Relaxed structures: AlN

In AlN, one Al atom in 16 was replaced by Mg or Cd. All runs used one cell of 32 atoms, in which the atoms and the lattice relaxed.

Mg substituting for Al in AlN (F-43m), 1 in 16, relaxed in PBEsol (VASP):
{"group": "I-43m", "cell": {"a": 8.798}, "sites": [["Al", "6b", 0, 0, 0.5], ["Al", "24g", 0.0004, 0.251, 0.749], ["Mg", "2a", 0, 0, 0], ["N", "8c", 0.1338, 0.1338, 0.8662], ["N", "24g", 0.1239, 0.1239, 0.3748]]}

Cd substituting for Al in AlN (F-43m), 1 in 16, spin-polarized, relaxed in PBEsol (VASP):
{"group": "I-43m", "cell": {"a": 8.834}, "sites": [["Al", "6b", 0, 0, 0.5], ["Al", "24g", 0.0003, 0.2528, 0.2528], ["Cd", "2a", 0, 0, 0], ["N", "8c", 0.1416, 0.1416, 0.8584], ["N", "24g", 0.1231, 0.1231, 0.3746]]}
